Cubic La3Cu4Si4 from first principles

This crystal was modelled from La3Cu4Ga4 (I-43m) by replacing Ga by Sn, then replacing Sn by Si.

PBEsol: plane-wave DFT (VASP), gave the structure
SevenNet-l3i5: machine-learned potential, relaxed for itself
r2SCAN: meta-GGA DFT (VASP), relaxed for itself

Computing times, on virtual CPUs of a shared Intel Xeon server
Method | k-points | One run
PBEsol (VASP) | 6×6×6 | 4.7 min on 1 CPU
r2SCAN (VASP) | 6×6×6 | 15 min on 16 CPUs
SevenNet-l3i5 | n/a | under 1 s on 1 CPU
One run is the wall time to compute the 11-atom cell from scratch, at fixed geometry with those k-points, plus any analysis of its bands, orbitals and charges, which differs between methods.

A machine-learned potential finds that this structure, once disturbed, distorts and gains at least 50 meV per atom. Optical values are for the mean permittivity over polarisations, from direct transitions, broadened by 0.1 eV or more, and lack excitons, local fields and phonons. They have a k-mesh of their own (8×8×8), which can leave them a few per cent off. Free electrons have Gaussian fillings of 0.2 eV here, and an assumed damping of 0.1 eV. In tests on known metals, the reflectance of orange or red light was typically 5 points off, but up to 30 in coloured ones such as copper and gold. In tests on known crystals, the index and extinction at 193 nm were typically 0.1 off, and at times 0.6. The density of states is a broadened average over interpolated bands, and can be 20% or more from the value at the Fermi level itself. A review of the runs doubts the density of states, refractive index at 589 nm, reflectance at 589 nm, extinction coefficient at 193 nm and volume per atom from r2SCAN (VASP), as this method may have relaxed the cell to another structure than the given one.

The crystal is cubic (I-43m). Its primitive cell in extended XYZ format, in Å:
11
Lattice="-3.7276 3.7276 3.7276 3.7276 -3.7276 3.7276 3.7276 3.7276 -3.7276" pbc="T T T"
Cu -1.006 1.006 1.006
Cu 1.006 -1.006 1.006
Cu 2.721 2.721 2.721
Cu 1.006 1.006 -1.006
Si -2.356 2.356 2.356
Si 2.356 -2.356 2.356
Si 1.372 1.372 1.372
Si 2.356 2.356 -2.356
La 0 0 3.728
La 0 3.728 0
La 3.728 0 0

At 0 K, SevenNet-l3i5 finds no imaginary vibration at the zone centre.

Property | PBEsol | SevenNet-l3i5 | r2SCAN
Formation energy (eV/atom) | −0.435 | −0.491 | n/a
Volume per atom (Å³) | 18.83 | 19.18 | 19.54
Reflectance at 589 nm (%) | 59.0 | n/a | 54.0
Refractive index at 589 nm | 3.02 | n/a | 3.26
Extinction coefficient at 193 nm | 2.10 | n/a | 2.16
Bulk modulus (GPa) | n/a | 78 | n/a
Density of states within 0.4 eV of E_F (states/eV per atom) | 0.53 | n/a | 0.41

It has no band gap in PBEsol, and the states at the Fermi level are mainly Cu d, La d and Si p. PBEsol+D3 in the program GPAW has no result, as it didn't converge within the allowed steps.